Triclinic C9F5N from first principles

This crystal was derived from C9H5N (P-1) by replacing H by F.

How was it computed?
The geometry is from HSE06+D3 (VASP, 520 eV cutoff) under symmetry constraints. Values from r2SCAN+D3(BJ) (our DFT code) follow a separate relaxation.

Computing times, on virtual CPUs of a shared Intel Xeon server
Method | k-points | One run
HSE06+D3 (VASP) | 5×2×2 | not given
r2SCAN+D3(BJ) (our DFT code) | 6×3×2 | 2.9 min on 1 CPU
r2SCAN (our DFT code) | 6×3×2 | 82 s on 1 CPU
RS-DDH (VASP) | 3×2×1 | not given
One run is the wall time to compute the 30-atom cell from scratch, at fixed geometry with those k-points, plus any analysis of its bands, orbitals and charges, which differs between methods. One run of RS-DDH (VASP) leaves out the run for its permittivity. Semilocal runs correct the energies, forces and stresses of HSE06+D3 (VASP) for a coarse k-mesh, and a single run's time leaves them out.

The cell's proportions changed by 39% as it relaxed. The formation energy's elemental references include diamond-cubic C. HSE06+D3 (VASP): In tests on layered crystals, this functional mostly had a layer's own lattice within 1%, but put the layers 2 to 3% too far apart. The HSE06+D3 k-mesh is coarse, which can put its gap about 0.1 eV off. A review of the runs doubts the band gap from RS-DDH (VASP), as the k-mesh, or the interpolation on it, may be too coarse.

Where are the atoms?
The crystal is triclinic, P-1 (No. 2), with a = 4.638 Å, b = 9.370 Å, c = 10.130 Å, α = 72.0°, β = 77.4°, γ = 84.3°. Its sites are F 2i (0.211, 0.016, 0.1267), 2i (0.795, 0.021, 0.3607), 2i (0.219, 0.461, 0.3532), 2i (0.625, 0.432, 0.1245), 2i (0.016, 0.709, 0.1004); C 2i (0.210, 0.123, 0.1868), 2i (0.997, 0.125, 0.3055), 2i (0.007, 0.760, 0.6330), 2i (0.210, 0.347, 0.3021), 2i (0.413, 0.332, 0.1846), 2i (0.221, 0.751, 0.5136), 2i (0.592, 0.258, 0.5875), 2i (0.380, 0.269, 0.6994), 2i (0.189, 0.279, 0.7973); N 2i (0.412, 0.224, 0.1288).

What does the calculation predict?
Band gap (eV): HSE06+D3 gives 3.66, r2SCAN+D3(BJ) gives 2.76
Formation energy (eV/atom): r2SCAN+D3(BJ) gives −0.323
Volume per atom (Å³): HSE06+D3 gives 13.61, r2SCAN+D3(BJ) gives 12.89
Harmonic-mean electron mass (m_e): r2SCAN+D3(BJ) gives 1.680

In HSE06+D3 the gap is indirect; the conduction edge is mainly C p and N p. The hybrid RS-DDH in the program VASP disagrees on the band gap, giving 5.52 eV. The machine-learned potential SevenNet-0+D3(BJ) has no result, as it relaxes the crystal to another structure.

What is known of its stability?
At 0 K, rVV10 in our DFT code finds no imaginary vibration at the zone centre.